Y2MnNi4Sb3 (P-4m2)

Y2MnNi4Sb3 was derived from Y2MnNi4P3 (P-4m2) by replacing P by Sb.

We optimised the atoms and lattice with plane-wave PBEsol in our DFT code, keeping the symmetry. We then ran the hybrid HSE06 (our DFT code) on the result. For comparison we relaxed it with the machine-learned potential MACE-MPA-0.

Computing times, on virtual CPUs of a shared AMD EPYC server
Method | k-points | One run
PBEsol (our DFT code) | 8×8×4 | 2.6 min on 1 CPU
r2SCAN (VASP) | 8×8×4 | not given
MS1 (VASP) | 8×8×4 | not given
HSE06 (our DFT code) | 8×8×4 | 1.8 min on 16 CPUs
MACE-MPA-0 | n/a | under 1 s on 1 CPU
PBEsol+DMFT (w2dynamics) | 8×8×4 | not given
One run is the wall time to compute the 10-atom cell from scratch, at fixed geometry with those k-points, plus any analysis of its bands, orbitals and charges, which differs between methods. DMFT's k-points and times are for primitive cells, which can have fewer atoms, and one run covers its bands and all the iterations of its loop.

The formation energy's elemental references include antiferromagnetic fcc Mn. HSE06 tends to make a metal's bands too wide and its moments too large, so a GGA is often nearer to measurement. The density of states is a broadened average over interpolated bands, and can be 20% or more from the value at the Fermi level itself. Bulk Y2MnNi4Sb3 was computed with parallel spins. At its relaxed geometry under PBEsol, the lower of two antiparallel starts ends within 15 meV per magnetic atom, so the true order is left open.

The crystal is tetragonal (P-4m2). Its primitive cell in POSCAR format:
Y2MnNi4Sb3
1.0
4.1328 0 0
0 4.1328 0
0 0 10.3216
Sb Mn Ni Y
3 1 4 2
Direct
0.5 0.5 0
0 0.5 0.6346
0.5 0 0.3654
0 0 0
0.5 0.5 0.5
0 0 0.5
0 0.5 0.8694
0.5 0 0.1306
0 0.5 0.2507
0.5 0 0.7493

At 0 K, PBEsol finds no imaginary vibration at the zone centre, though MACE-MPA-0 finds a vibration that is very soft or unstable.

Formation energy (eV/atom): PBEsol gives −0.567, MACE-MPA-0 gives −0.554
Spin moment per atom (μB): PBEsol gives 0.37, HSE06 gives 0.45
Volume per atom (Å³): PBEsol gives 17.63, MACE-MPA-0 gives 18.44
Bulk modulus (GPa): PBEsol gives 120
Density of states at E_F (states/eV per atom): PBEsol gives 0.62, HSE06 gives 0.37
Shear modulus (GPa): PBEsol gives 33

It has no band gap in PBEsol. It has none in HSE06 either. OFR2 in the program VASP has no result, as it failed a test of convergence. Dynamical mean-field theory (PBEsol+DMFT in w2dynamics; U = 6 eV and J = 0.76 eV on Mn d; U = 8.5 eV and J = 0.93 eV on Ni d; a static U of 2 eV on Sb p) describes the paramagnet at 600 K. Such results depend on U and J, and some true Mott insulators stay metals. The paramagnet is a bad metal, in which d electrons of Mn scatter too strongly to form quasiparticles, so it has no mass enhancement. It has unscreened d moments of up to 3.6 μB.